Relaxed structures: InGa4As4Sb

One point defect at a time was put into InGa4As4Sb: Ga vacancy (site 3 of 4); In-on-As antisite (site 2 of 4); As vacancy (site 4 of 4). The perfect cell has 30 atoms. Its lattice was held, and the atoms relaxed.

InGa4As4Sb (Cm), relaxed in r2SCAN+rVV10+SOC (our DFT code):
{"group": "Cm", "cell": {"a": 13.667, "b": 4.116, "c": 10.095, "beta": 119.57}, "sites": [["As", "2a", 0.0004, 0, 0.2561], ["As", "2a", 0.1091, 0.5, 0.644], ["As", "2a", 0.293, 0.5, 0.4405], ["As", "2a", 0.4001, 0, 0.8627], ["Ga", "2a", 0.0993, 0.5, 0.3946], ["Ga", "2a", 0.201, 0, 0.7878], ["Ga", "2a", 0.306, 0.5, 0.208], ["Ga", "2a", 0.4913, 0.5, 0.007], ["In", "2a", 0.4036, 0, 0.6043], ["Sb", "2a", 0.1962, 0, 0.045]]}

InGa4As4Sb (Cm), relaxed in LDA (CP2K):
{"group": "Cm", "cell": {"a": 13.595, "b": 4.097, "c": 10.041, "beta": 119.57}, "sites": [["As", "2a", 0.0004, 0, 0.2559], ["As", "2a", 0.109, 0.5, 0.6444], ["As", "2a", 0.293, 0.5, 0.4404], ["As", "2a", 0.4002, 0, 0.8624], ["Ga", "2a", 0.0991, 0.5, 0.3948], ["Ga", "2a", 0.201, 0, 0.7884], ["Ga", "2a", 0.3058, 0.5, 0.2075], ["Ga", "2a", 0.4917, 0.5, 0.0069], ["In", "2a", 0.4035, 0, 0.604], ["Sb", "2a", 0.1964, 0, 0.0452]]}

A neutral Ga vacancy (site 3 of 4) in InGa4As4Sb (Cm), 30-atom cell, relaxed in r2SCAN (our DFT code):
29
Lattice="6.8613 -6.2003 -0.0043 6.8613 6.2003 -0.0043 -4.9956 0 8.8192" pbc="T T T"
As 7.544 -4.134 1.232
As 7.523 0 1.181
As 7.544 4.134 1.232
Ga 3.055 -2.005 1.925
Ga 9.893 0 1.859
Ga 3.055 2.005 1.925
As 3.587 -4.137 3.13
As 3.587 4.137 3.13
As 3.488 0 3.311
In 6.122 0 3.452
In 6.223 -4.235 3.559
In 6.223 4.235 3.559
As 6.898 -2.066 4.917
As 6.898 2.066 4.917
As 0.346 0 5.012
Ga 2.479 -4.115 5.351
Ga 2.479 4.115 5.351
As 3.099 -2.018 6.476
As 3.099 2.018 6.476
As 10.002 0 6.551
Ga -1.272 0 6.843
Ga 5.496 -2.074 6.928
Ga 5.496 2.074 6.928
Sb -0.61 -2.031 8.424
Sb 6.262 0 8.398
Sb -0.61 2.031 8.424
Ga 2.05 -2.084 8.698
Ga 2.05 2.084 8.698
Ga -4.815 0 8.779

A neutral Ga vacancy (site 3 of 4) in InGa4As4Sb (Cm), 30-atom cell, relaxed in PBEsol (our DFT code):
29
Lattice="6.8454 -6.187 -0.0048 6.8454 6.187 -0.0048 -4.9846 0 8.7982" pbc="T T T"
As 7.532 -4.119 1.227
As 7.485 0 1.179
As 7.532 4.119 1.227
Ga 3.06 -1.983 1.941
Ga 9.864 0 1.851
Ga 3.06 1.983 1.941
As 3.586 -4.13 3.125
As 3.586 4.13 3.125
As 3.432 0 3.391
In 6.081 0 3.445
In 6.218 -4.239 3.552
In 6.218 4.239 3.552
As 6.879 -2.062 4.908
As 6.879 2.062 4.908
As 0.441 0 5.006
Ga 2.48 -4.092 5.349
Ga 2.48 4.092 5.349
As 3.055 -1.938 6.411
As 3.055 1.938 6.411
As -3.698 0 6.536
Ga -1.24 0 6.803
Ga 5.455 -2.075 6.907
Ga 5.455 2.075 6.907
Sb -0.614 -2.028 8.408
Sb 6.249 0 8.371
Sb -0.614 2.028 8.408
Ga 2.046 -2.078 8.658
Ga 2.046 2.078 8.658
Ga -4.791 0 8.756

A neutral Ga vacancy (site 3 of 4) in InGa4As4Sb (Cm), 30-atom cell, relaxed in LDA (CP2K):
29
Lattice="6.7976 -6.145 -0.0046 6.7976 6.145 -0.0046 -4.9496 0 8.7364" pbc="T T T"
As 7.482 -4.09 1.217
As 7.428 0 1.171
As 7.482 4.09 1.217
Ga 9.795 0 1.832
Ga 3.043 -1.969 1.924
Ga 3.043 1.969 1.924
As 3.565 -4.103 3.103
As 3.565 4.103 3.103
As 3.399 0 3.379
In 6.035 0 3.425
In 6.181 -4.212 3.529
In 6.181 4.212 3.529
As 6.831 -2.048 4.877
As 6.831 2.048 4.877
As 0.461 0 4.976
Ga 2.466 -4.063 5.311
Ga 2.466 4.063 5.311
As 3.026 -1.913 6.36
As 3.026 1.913 6.36
As -3.665 0 6.49
Ga -1.218 0 6.766
Ga 5.415 -2.056 6.865
Ga 5.415 2.056 6.865
Sb -0.615 -2.02 8.346
Sb 6.202 0 8.311
Sb -0.615 2.02 8.346
Ga 2.021 -2.063 8.595
Ga 2.021 2.063 8.595
Ga -4.763 0 8.691

A neutral In-on-As antisite (site 2 of 4) in InGa4As4Sb (Cm), 30-atom cell, relaxed in r2SCAN (our DFT code):
30
Lattice="6.8613 -6.2003 -0.0043 6.8613 6.2003 -0.0043 -4.9956 0 8.8192" pbc="T T T"
As 7.619 0 1.121
As 7.56 -4.123 1.224
As 7.56 4.123 1.224
Ga 9.945 0 1.837
Ga 3.063 -2.233 1.868
Ga 3.063 2.233 1.868
In 3.543 0 3.108
As 3.608 -4.211 3.159
As 3.608 4.211 3.159
In 6.281 0 3.364
In 6.229 -4.142 3.51
In 6.229 4.142 3.51
As 6.919 -2.044 4.904
As 6.919 2.044 4.904
As -0.036 0 5.018
Ga 2.474 -4.131 5.348
Ga 2.474 4.131 5.348
Ga 2.358 0 5.399
As 3.14 -2.067 6.567
As 9.954 0 6.575
As 3.14 2.067 6.567
Ga 5.574 -2.038 6.937
Ga 5.574 2.038 6.937
Ga -1.375 0 7.041
Sb -0.62 -2.096 8.409
Sb 6.296 0 8.407
Sb -0.62 2.096 8.409
Ga 2.003 -2.077 8.744
Ga 2.003 2.077 8.744
Ga -4.817 0 8.794

A neutral In-on-As antisite (site 2 of 4) in InGa4As4Sb (Cm), 30-atom cell, relaxed in PBEsol (our DFT code):
30
Lattice="6.8454 -6.187 -0.0048 6.8454 6.187 -0.0048 -4.9846 0 8.7982" pbc="T T T"
As 7.598 0 1.116
As 7.542 -4.115 1.223
As 7.542 4.115 1.223
Ga 9.922 0 1.834
Ga 3.059 -2.223 1.86
Ga 3.059 2.223 1.86
In 3.529 0 3.101
As 3.604 -4.199 3.153
As 3.604 4.199 3.153
In 6.258 0 3.351
In 6.216 -4.136 3.502
In 6.216 4.136 3.502
As 6.9 -2.035 4.884
As 6.9 2.035 4.884
As -0.029 0 5.007
Ga 2.467 -4.119 5.336
Ga 2.467 4.119 5.336
Ga 2.363 0 5.392
As 3.132 -2.061 6.553
As 9.924 0 6.555
As 3.132 2.061 6.553
Ga 5.561 -2.033 6.918
Ga 5.561 2.033 6.918
Ga -1.38 0 7.02
Sb -0.62 -2.091 8.387
Sb 6.284 0 8.389
Sb -0.62 2.091 8.387
Ga 1.995 -2.075 8.725
Ga 1.995 2.075 8.725
Ga -4.804 0 8.777

A neutral In-on-As antisite (site 2 of 4) in InGa4As4Sb (Cm), 30-atom cell, relaxed in LDA (CP2K):
30
Lattice="6.7976 -6.145 -0.0046 6.7976 6.145 -0.0046 -4.9496 0 8.7364" pbc="T T T"
As 7.539 0 1.115
As 7.487 -4.088 1.213
As 7.487 4.088 1.213
Ga 3.039 -2.197 1.841
Ga 9.853 0 1.819
Ga 3.039 2.197 1.841
As 3.578 -4.165 3.126
In 3.503 0 3.08
As 3.578 4.165 3.126
In 6.208 0 3.337
In 6.171 -4.109 3.477
In 6.171 4.109 3.477
As 6.853 -2.024 4.853
As 6.853 2.024 4.853
As -0.021 0 4.97
Ga 2.453 -4.091 5.296
Ga 2.453 4.091 5.296
Ga 2.359 0 5.354
As 3.112 -2.048 6.51
As 9.859 0 6.508
As 3.112 2.048 6.51
Ga 5.525 -2.021 6.877
Ga 5.525 2.021 6.877
Ga -1.362 0 6.974
Sb -0.615 -2.075 8.326
Sb 6.235 0 8.329
Sb -0.615 2.075 8.326
Ga 1.975 -2.061 8.665
Ga -4.78 0 8.711
Ga 1.975 2.061 8.665

A neutral As vacancy (site 4 of 4) in InGa4As4Sb (Cm), 30-atom cell, relaxed in r2SCAN (our DFT code):
29
Lattice="6.8613 -6.2003 -0.0043 6.8613 6.2003 -0.0043 -4.9956 0 8.8192" pbc="T T T"
As 7.585 -4.134 1.208
As 7.544 -0.011 1.198
As 7.544 4.145 1.198
Ga 3.047 -2.044 1.846
Ga 9.908 -0.023 1.842
Ga 3.114 2.067 1.828
As 3.547 -4.134 3.145
As 3.668 0.011 3.121
As 3.668 4.122 3.121
In 6.206 -4.134 3.474
In 6.293 0.063 3.524
In 6.293 4.07 3.524
As 6.935 -2.086 4.955
As 0.073 0.019 4.959
As 6.745 2.067 5.131
Ga 2.482 -0.228 5.224
Ga 2.482 4.362 5.224
Ga 2.376 -4.134 5.34
As 3.18 -2.119 6.607
As -3.681 0.052 6.611
Ga 5.63 -2.072 7.049
Ga 4.813 2.067 7.029
Ga -1.231 0.005 7.053
Sb -0.677 -2.181 8.363
Sb 6.185 0.114 8.358
Sb -0.386 2.067 8.415
Ga 2.378 2.067 8.554
Ga 1.972 -2.089 8.775
Ga -4.889 0.023 8.78

A neutral As vacancy (site 4 of 4) in InGa4As4Sb (Cm), 30-atom cell, relaxed in PBEsol (our DFT code):
29
Lattice="6.8454 -6.187 -0.0048 6.8454 6.187 -0.0048 -4.9846 0 8.7982" pbc="T T T"
As 7.57 -4.125 1.216
As 7.523 -0.033 1.19
As 7.523 4.158 1.19
Ga 3.054 -2.035 1.822
Ga 9.899 -0.027 1.817
Ga 3.129 2.062 1.841
As 3.516 -4.125 3.127
As 3.676 0.003 3.116
As 3.676 4.121 3.116
In 6.179 -4.125 3.488
In 6.292 0.062 3.532
In 6.292 4.062 3.532
As 6.979 -2.088 4.939
As 0.134 0.026 4.944
As 6.688 2.062 5.169
Ga 2.356 -4.125 5.334
Ga 2.583 -0.035 5.318
Ga 2.583 4.16 5.318
As 3.18 -2.092 6.562
As -3.665 0.029 6.567
Ga 4.583 2.062 6.942
Ga 5.623 -2.055 7.001
Ga -1.223 -0.007 7.005
Sb -0.705 -2.227 8.287
Sb 6.141 0.164 8.282
Sb -0.407 2.062 8.379
Ga 2.295 2.062 8.624
Ga 1.964 -2.112 8.715
Ga -4.882 0.049 8.72

A neutral As vacancy (site 4 of 4) in InGa4As4Sb (Cm), 30-atom cell, relaxed in r2SCAN+rVV10+SOC (our DFT code):
29
Lattice="6.8336 -6.1741 -0.0045 6.8336 6.1741 -0.0045 -4.9757 0 8.7834" pbc="T T T"
As 7.558 -4.116 1.206
As 7.512 -0.027 1.186
As 7.512 4.143 1.186
Ga 3.038 -2.029 1.837
Ga 9.872 -0.029 1.832
Ga 3.121 2.058 1.823
As 3.51 -4.116 3.13
As 3.656 0.011 3.112
As 3.656 4.105 3.112
In 6.168 -4.116 3.472
In 6.268 0.058 3.511
In 6.268 4.058 3.511
As 6.949 -2.08 4.927
As 0.116 0.022 4.931
As 6.68 2.058 5.13
Ga 2.346 -4.116 5.328
Ga 2.549 -0.061 5.29
Ga 2.549 4.177 5.29
As 3.167 -2.089 6.552
As -3.667 0.031 6.557
Ga 5.604 -2.064 6.985
Ga -1.229 0.006 6.99
Ga 4.687 2.058 6.995
Sb -0.692 -2.178 8.307
Sb 6.142 0.12 8.302
Sb -0.39 2.058 8.359
Ga 2.334 2.058 8.574
Ga 1.966 -2.1 8.708
Ga -4.868 0.042 8.713

A neutral As vacancy (site 4 of 4) in InGa4As4Sb (Cm), 30-atom cell, relaxed in LDA (CP2K):
29
Lattice="6.7976 -6.145 -0.0046 6.7976 6.145 -0.0046 -4.9496 0 8.7364" pbc="T T T"
As 7.516 -4.097 1.207
As 7.471 -0.03 1.179
As 7.471 4.126 1.179
Ga 3.032 -2.019 1.809
Ga 9.83 -0.03 1.805
Ga 3.11 2.048 1.82
As 3.493 -4.097 3.103
As 3.647 0.006 3.096
As 3.647 4.091 3.096
In 6.137 -4.097 3.464
In 6.245 0.063 3.504
In 6.245 4.034 3.504
As 6.927 -2.072 4.905
As 0.129 0.024 4.909
As 6.64 2.048 5.131
Ga 2.339 -4.097 5.294
Ga 2.562 -0.035 5.284
Ga 2.562 4.132 5.284
As 3.156 -2.079 6.518
As -3.642 0.031 6.522
Ga 4.581 2.048 6.914
Ga 5.582 -2.046 6.954
Ga -1.216 -0.002 6.958
Sb -0.698 -2.197 8.235
Sb 6.099 0.149 8.231
Sb -0.401 2.048 8.316
Ga 2.286 2.048 8.545
Ga 1.946 -2.096 8.657
Ga -4.851 0.047 8.661
